Relaxed structures: InSe

In InSe, one In atom in 14 (site 1 of 2) was replaced by Cd, Sn or Pb. All runs used one cell of 28 atoms, in which the atoms and the lattice relaxed.

InSe (R3m), relaxed in PBE+D3(BJ) (VASP):
{"group": "R3m", "cell": {"a": 4.033, "c": 25.067}, "sites": [["In", "3a", 0, 0, 0.8882], ["In", "3a", 0, 0, 0.9996], ["Se", "3a", 0, 0, 0.1702], ["Se", "3a", 0, 0, 0.3844]]}

InSe (R3m), relaxed in optB88-vdW (CP2K):
{"group": "R3m", "cell": {"a": 4.096, "c": 25.529}, "sites": [["In", "3a", 0, 0, 0.0006], ["In", "3a", 0, 0, 0.1116], ["Se", "3a", 0, 0, 0.6165], ["Se", "3a", 0, 0, 0.829]]}

Cd substituting for In (site 1 of 2) in InSe (R3m), 1 in 14, relaxed in PBE+D3(BJ) (VASP):
{"group": "R3", "cell": {"a": 10.739, "c": 24.56}, "sites": [["Cd", "3a", 0, 0, 0.8826], ["In", "3a", 0, 0, 0.9961], ["In", "9b", 0.0458, 0.2386, 0.554], ["In", "9b", 0.0468, 0.2375, 0.6676], ["In", "9b", 0.1431, 0.7148, 0.8875], ["In", "9b", 0.1431, 0.7143, 0.0013], ["Se", "3a", 0, 0, 0.1699], ["Se", "3a", 0, 0, 0.3863], ["Se", "9b", 0.0466, 0.2358, 0.0515], ["Se", "9b", 0.0494, 0.2444, 0.8359], ["Se", "9b", 0.1413, 0.7122, 0.1699], ["Se", "9b", 0.1426, 0.7135, 0.3861]]}

Cd substituting for In (site 1 of 2) in InSe (R3m), 1 in 14, relaxed in optB88-vdW (CP2K):
{"group": "R3", "cell": {"a": 10.907, "c": 25.062}, "sites": [["Cd", "3a", 0, 0, 0.1172], ["In", "3a", 0, 0, 0.0045], ["In", "9b", 0.0477, 0.8099, 0.6657], ["In", "9b", 0.0482, 0.81, 0.7789], ["In", "9b", 0.1405, 0.4281, 0.1123], ["In", "9b", 0.1427, 0.4291, 0.9993], ["Se", "3a", 0, 0, 0.6147], ["Se", "3a", 0, 0, 0.8293], ["Se", "9b", 0.0455, 0.808, 0.4957], ["Se", "9b", 0.0469, 0.8092, 0.2815], ["Se", "9b", 0.138, 0.422, 0.8298], ["Se", "9b", 0.1441, 0.4307, 0.6161]]}

Sn substituting for In (site 1 of 2) in InSe (R3m), 1 in 14, relaxed in r2SCAN+D3(BJ) (VASP):
{"group": "R3", "cell": {"a": 10.679, "c": 25.286}, "sites": [["In", "3a", 0, 0, 0.9951], ["In", "9b", 0.048, 0.8091, 0.7777], ["In", "9b", 0.0496, 0.8097, 0.6672], ["In", "9b", 0.1412, 0.4275, 0.0011], ["In", "9b", 0.1426, 0.4286, 0.1115], ["Se", "3a", 0, 0, 0.6187], ["Se", "3a", 0, 0, 0.827], ["Se", "9b", 0.0464, 0.8091, 0.2853], ["Se", "9b", 0.0472, 0.8091, 0.4945], ["Se", "9b", 0.1369, 0.4223, 0.6148], ["Se", "9b", 0.1397, 0.4247, 0.8309], ["Sn", "3a", 0, 0, 0.1139]]}

Sn substituting for In (site 1 of 2) in InSe (R3m), 1 in 14, relaxed in optB88-vdW (CP2K):
{"group": "R3", "cell": {"a": 10.89, "c": 25.399}, "sites": [["In", "3a", 0, 0, 0.0066], ["In", "9b", 0.0467, 0.2383, 0.6661], ["In", "9b", 0.0472, 0.2374, 0.5542], ["In", "9b", 0.1424, 0.7139, 0.8883], ["In", "9b", 0.143, 0.7155, 0.0001], ["Se", "3a", 0, 0, 0.1711], ["Se", "3a", 0, 0, 0.3832], ["Se", "9b", 0.048, 0.2455, 0.0533], ["Se", "9b", 0.0485, 0.2418, 0.8345], ["Se", "9b", 0.1424, 0.714, 0.1703], ["Se", "9b", 0.1425, 0.713, 0.3831], ["Sn", "3a", 0, 0, 0.8858]]}

Pb substituting for In (site 1 of 2) in InSe (R3m), 1 in 14, relaxed in r2SCAN+D3(BJ) (VASP) (doubtful):
{"group": "R3", "cell": {"a": 10.707, "c": 25.35}, "sites": [["In", "3a", 0, 0, 0.9917], ["In", "9b", 0.0489, 0.8095, 0.778], ["In", "9b", 0.0492, 0.8093, 0.6678], ["In", "9b", 0.1395, 0.4289, 0.1114], ["In", "9b", 0.1407, 0.4275, 0.0013], ["Pb", "3a", 0, 0, 0.1131], ["Se", "3a", 0, 0, 0.6195], ["Se", "3a", 0, 0, 0.8262], ["Se", "9b", 0.0436, 0.8071, 0.4934], ["Se", "9b", 0.0459, 0.8087, 0.2858], ["Se", "9b", 0.1323, 0.4155, 0.832], ["Se", "9b", 0.1361, 0.4203, 0.6146]]}

Pb substituting for In (site 1 of 2) in InSe (R3m), 1 in 14, relaxed in PBE+D3(BJ) (VASP):
{"group": "R3", "cell": {"a": 10.743, "c": 24.956}, "sites": [["In", "3a", 0, 0, 0.9897], ["In", "9b", 0.0487, 0.8091, 0.7791], ["In", "9b", 0.0488, 0.8091, 0.6668], ["In", "9b", 0.1399, 0.4287, 0.1127], ["In", "9b", 0.1411, 0.4278, 0.0006], ["Pb", "3a", 0, 0, 0.113], ["Se", "3a", 0, 0, 0.6169], ["Se", "3a", 0, 0, 0.8288], ["Se", "9b", 0.0441, 0.8075, 0.4964], ["Se", "9b", 0.046, 0.809, 0.2832], ["Se", "9b", 0.1342, 0.4177, 0.8345], ["Se", "9b", 0.1348, 0.4192, 0.6118]]}

Pb substituting for In (site 1 of 2) in InSe (R3m), 1 in 14, relaxed in optB88-vdW (CP2K):
{"group": "R3", "cell": {"a": 10.918, "c": 25.443}, "sites": [["In", "3a", 0, 0, 0.0098], ["In", "9b", 0.0443, 0.2373, 0.5542], ["In", "9b", 0.0463, 0.2382, 0.6659], ["In", "9b", 0.1426, 0.715, 0.9997], ["In", "9b", 0.1428, 0.7147, 0.888], ["Pb", "3a", 0, 0, 0.8865], ["Se", "3a", 0, 0, 0.1718], ["Se", "3a", 0, 0, 0.3825], ["Se", "9b", 0.0492, 0.2477, 0.0535], ["Se", "9b", 0.05, 0.2495, 0.8334], ["Se", "9b", 0.1407, 0.7109, 0.1711], ["Se", "9b", 0.1422, 0.7125, 0.3827]]}
